Relaxed structures: GeSi3O8

A uniaxial stress strained GeSi3O8 along [010]. Positive strain is tensile. Indices refer to the conventional cell of the ordered crystal (Cmmm). On the tetragonal axes of the simpler crystal in which Si and Ge aren't told apart, [010] is of the type <110>. The atoms and the rest of the lattice relaxed, so that the only stress is the imposed one.

GeSi3O8 (Cmmm), -0.75% uniaxial strain along [010], relaxed in PBE (VASP):
{"group": "Cmmm", "cell": {"a": 6.041, "b": 6.052, "c": 5.512}, "sites": [["Ge", "2d", 0, 0, 0.5], ["O", "4i", 0, 0.3064, 0], ["O", "4j", 0, 0.3149, 0.5], ["O", "8o", 0.198, 0, 0.2381], ["Si", "2a", 0, 0, 0], ["Si", "4l", 0, 0.5, 0.2457]]}

GeSi3O8 (Cmmm), -1.5% uniaxial strain along [010], relaxed in PBE (VASP):
{"group": "Cmmm", "cell": {"a": 6.007, "b": 6.036, "c": 5.524}, "sites": [["Ge", "2d", 0, 0, 0.5], ["O", "4g", 0.1942, 0.5, 0], ["O", "4h", 0.1854, 0.5, 0.5], ["O", "8n", 0, 0.1984, 0.2382], ["Si", "2a", 0, 0, 0], ["Si", "4l", 0, 0.5, 0.2456]]}

GeSi3O8 (Cmmm), -2.25% uniaxial strain along [010], relaxed in PBE (VASP):
{"group": "Cmmm", "cell": {"a": 5.961, "b": 6.032, "c": 5.536}, "sites": [["Ge", "2d", 0, 0, 0.5], ["O", "4g", 0.1947, 0.5, 0], ["O", "4h", 0.1858, 0.5, 0.5], ["O", "8n", 0, 0.1988, 0.2382], ["Si", "2a", 0, 0, 0], ["Si", "4l", 0, 0.5, 0.2456]]}

GeSi3O8 (Cmmm), -2.25% uniaxial strain along [010], other dimensions held, relaxed in PBE (VASP):
{"group": "Cmmm", "cell": {"a": 5.961, "b": 6.046, "c": 5.5}, "sites": [["Ge", "2d", 0, 0, 0.5], ["O", "4g", 0.1946, 0.5, 0], ["O", "4h", 0.1857, 0.5, 0.5], ["O", "8n", 0, 0.1987, 0.2382], ["Si", "2a", 0, 0, 0], ["Si", "4l", 0, 0.5, 0.2457]]}
